Relaxed structures: Mg2CdZnO4

In Mg2CdZnO4, every O atom was replaced by S or Se. Each began in the structure of Mg2CdZnO4, and the atoms and the lattice relaxed within its symmetry.

Mg2CdZnO4 (P-4m2), relaxed in OFR2 (VASP):
{"group": "P-4m2", "cell": {"a": 3.307, "c": 9.341}, "sites": [["Cd", "1a", 0, 0, 0], ["Mg", "2f", 0.5, 0.5, 0.268], ["O", "2g", 0, 0.5, 0.1536], ["O", "2g", 0, 0.5, 0.6175], ["Zn", "1d", 0, 0, 0.5]]}

Mg2CdZnO4 (P-4m2), relaxed in LDA (CP2K):
{"group": "P-4m2", "cell": {"a": 3.301, "c": 9.255}, "sites": [["Cd", "1a", 0, 0, 0], ["Mg", "2f", 0.5, 0.5, 0.2673], ["O", "2g", 0, 0.5, 0.1518], ["O", "2g", 0, 0.5, 0.6161], ["Zn", "1d", 0, 0, 0.5]]}

Mg2CdZnS4 (P-4m2), relaxed in r2SCAN+D4 (our DFT code):
{"group": "P-4m2", "cell": {"a": 3.973, "c": 11.288}, "sites": [["Cd", "1a", 0, 0, 0], ["Mg", "2f", 0.5, 0.5, 0.2622], ["S", "2g", 0, 0.5, 0.1379], ["S", "2g", 0, 0.5, 0.6129], ["Zn", "1d", 0, 0, 0.5]]}

Mg2CdZnS4 (P-4m2), relaxed in LDA (CP2K):
{"group": "P-4m2", "cell": {"a": 3.959, "c": 11.178}, "sites": [["Cd", "1a", 0, 0, 0], ["Mg", "2f", 0.5, 0.5, 0.2626], ["S", "2g", 0, 0.5, 0.1363], ["S", "2g", 0, 0.5, 0.6104], ["Zn", "1d", 0, 0, 0.5]]}

Mg2CdZnSe4 (P-4m2), relaxed in OFR2 (VASP):
{"group": "P-4m2", "cell": {"a": 4.153, "c": 11.803}, "sites": [["Cd", "1a", 0, 0, 0], ["Mg", "2f", 0.5, 0.5, 0.2609], ["Se", "2g", 0, 0.5, 0.1363], ["Se", "2g", 0, 0.5, 0.6135], ["Zn", "1d", 0, 0, 0.5]]}

Mg2CdZnSe4 (P-4m2), relaxed in r2SCAN+D4 (our DFT code):
{"group": "P-4m2", "cell": {"a": 4.167, "c": 11.841}, "sites": [["Cd", "1a", 0, 0, 0], ["Mg", "2f", 0.5, 0.5, 0.2609], ["Se", "2g", 0, 0.5, 0.1361], ["Se", "2g", 0, 0.5, 0.6135], ["Zn", "1d", 0, 0, 0.5]]}

Mg2CdZnSe4 (P-4m2), relaxed in LDA (CP2K):
{"group": "P-4m2", "cell": {"a": 4.148, "c": 11.735}, "sites": [["Cd", "1a", 0, 0, 0], ["Mg", "2f", 0.5, 0.5, 0.2601], ["Se", "2g", 0, 0.5, 0.134], ["Se", "2g", 0, 0.5, 0.6122], ["Zn", "1d", 0, 0, 0.5]]}
